Relaxed structures: Mg4HfTiO8

One point defect at a time was put into Mg4HfTiO8: O vacancy (site 1 of 4); O vacancy (site 2 of 4); Mg vacancy (site 2 of 3). The perfect cell has 28 atoms. Its lattice was held, and the atoms relaxed.

Mg4HfTiO8 (P2221), relaxed in PBEsol (VASP):
{"group": "P222_1", "cell": {"a": 6.047, "b": 6.077, "c": 8.501}, "sites": [["Hf", "2b", 0.2417, 0.5, 0.5], ["Mg", "2a", 0.2438, 0, 0.5], ["Mg", "2c", 0, 0.2389, 0.75], ["Mg", "4e", 0.2519, 0.2517, 0.1228], ["O", "4e", 0.0196, 0.2514, 0.5048], ["O", "4e", 0.263, 0.4761, 0.7426], ["O", "4e", 0.265, 0.0213, 0.7452], ["O", "4e", 0.4854, 0.2514, 0.5187], ["Ti", "2d", 0.5, 0.2254, 0.75]]}

A neutral O vacancy (site 1 of 4) in Mg4HfTiO8 (P2221), 28-atom cell, relaxed in r2SCAN (VASP):
27
Lattice="6.0419 0 0 0 6.0725 0 0 0 8.5003" pbc="T T T"
Hf 4.572 3.034 0.008
O 5.919 4.543 0.035
Mg 4.568 6.071 0.004
O 3.108 4.556 0.14
Mg 1.51 1.524 1.068
O 4.447 3.187 2.063
Mg 0.003 4.621 2.117
Ti 3.034 4.713 2.124
O 4.452 5.957 2.078
O 1.581 3.186 2.185
O 1.593 5.934 2.161
Mg 4.616 1.537 3.251
O 2.94 4.558 4.102
Mg 1.462 0.012 4.231
Hf 1.496 3.062 4.244
O 0.122 4.532 4.203
O 2.919 1.529 4.397
Mg 4.537 4.534 5.297
O 1.579 0.12 6.315
O 1.543 2.882 6.289
O 4.446 0.123 6.411
Ti 3.016 1.355 6.378
Mg 6.041 1.444 6.412
O 4.441 2.884 6.438
Mg 1.512 4.542 7.454
O 3.092 1.523 8.344
O 5.92 1.524 8.463

A neutral O vacancy (site 1 of 4) in Mg4HfTiO8 (P2221), 28-atom cell, relaxed in PBEsol (VASP):
27
Lattice="6.047 0 0 0 6.0769 0 0 0 8.5011" pbc="T T T"
Hf 4.564 3.034 0.009
O 5.916 4.54 0.031
Mg 4.567 6.075 0.003
O 3.105 4.557 0.143
Mg 1.508 1.526 1.072
O 4.441 3.188 2.062
Mg 0.002 4.612 2.118
Ti 3.039 4.717 2.118
O 4.451 5.955 2.081
O 1.589 3.187 2.188
O 1.596 5.93 2.156
Mg 4.633 1.537 3.258
O 2.949 4.562 4.1
Mg 1.464 0.019 4.228
Hf 1.527 3.078 4.246
O 0.13 4.527 4.207
O 2.925 1.533 4.402
Mg 4.548 4.537 5.3
O 1.582 0.127 6.316
O 1.547 2.884 6.287
O 4.445 0.129 6.406
Ti 3.017 1.354 6.381
Mg 6.043 1.456 6.411
O 4.436 2.886 6.44
Mg 1.51 4.544 7.453
O 3.087 1.527 8.34
O 5.917 1.528 8.468

A neutral O vacancy (site 2 of 4) in Mg4HfTiO8 (P2221), 28-atom cell, relaxed in r2SCAN (VASP):
27
Lattice="6.0419 0 0 0 6.0725 0 0 0 8.5003" pbc="T T T"
O 5.943 4.549 0.052
O 3.118 4.562 0.15
Mg 1.516 1.519 1.035
O 4.464 3.188 2.067
Mg 6.04 4.643 2.125
Ti 3.022 4.714 2.122
O 4.448 5.963 2.081
O 1.595 3.181 2.179
O 1.593 5.956 2.179
Mg 4.508 1.536 3.217
O 2.934 4.558 4.094
Hf 1.455 3.036 4.219
O 0.122 4.545 4.212
Mg 1.472 0.004 4.264
O 0.114 1.545 4.306
O 2.913 1.542 4.414
Mg 4.52 4.516 5.3
O 1.578 0.158 6.347
O 4.47 0.088 6.412
Ti 3.021 1.352 6.397
Mg 6.002 1.404 6.37
O 4.468 2.871 6.442
Mg 1.528 4.514 7.416
O 3.098 1.538 8.341
O 5.921 1.523 8.459
Hf 4.597 3.049 8.497
Mg 4.58 6.069 8.496

A neutral O vacancy (site 2 of 4) in Mg4HfTiO8 (P2221), 28-atom cell, relaxed in PBEsol (VASP):
27
Lattice="6.047 0 0 0 6.0769 0 0 0 8.5011" pbc="T T T"
Hf 4.589 3.056 -0.001
O 5.941 4.551 0.048
Mg 4.58 6.075 0.002
O 3.115 4.563 0.153
Mg 1.516 1.52 1.032
O 4.457 3.19 2.065
Mg 6.041 4.642 2.124
Ti 3.019 4.718 2.118
O 4.444 5.964 2.085
O 1.603 3.185 2.178
O 1.596 5.958 2.179
Mg 4.512 1.539 3.219
O 2.941 4.559 4.088
Hf 1.466 3.041 4.21
O 0.127 4.545 4.212
Mg 1.48 0.004 4.269
O 0.122 1.552 4.306
O 2.918 1.552 4.428
Mg 4.526 4.512 5.3
O 4.475 0.097 6.406
O 1.59 0.166 6.355
Ti 3.041 1.338 6.402
Mg 6.021 1.429 6.379
O 4.457 2.872 6.446
Mg 1.522 4.488 7.395
O 3.099 1.54 8.335
O 5.916 1.529 8.468

A neutral Mg vacancy (site 2 of 3) in Mg4HfTiO8 (P2221), 28-atom cell, spin-polarized, relaxed in r2SCAN (VASP):
27
Lattice="6.0419 0 0 0 6.0725 0 0 0 8.5003" pbc="T T T"
Mg 4.588 0 0
Hf 4.566 3.036 0
O 3.122 4.548 0.145
O 5.922 4.539 0.05
Mg 1.514 1.562 1.013
O 1.572 5.955 2.046
O 4.5 3.184 2.054
Mg 0.006 4.647 2.131
Ti 2.958 4.796 2.13
O 4.455 5.962 2.071
O 1.612 3.193 2.185
Mg 4.481 1.53 3.145
O 3.02 4.489 4.049
O 6.033 4.337 4.181
O 6.033 1.736 4.319
Hf 1.611 3.036 4.25
O 3.02 1.584 4.451
Mg 4.481 4.543 5.355
O 1.612 2.879 6.315
O 4.455 0.111 6.43
Ti 2.958 1.276 6.371
Mg 0.006 1.426 6.369
O 4.5 2.888 6.446
O 1.572 0.117 6.454
Mg 1.514 4.511 7.487
O 3.122 1.524 8.355
O 5.922 1.533 8.45
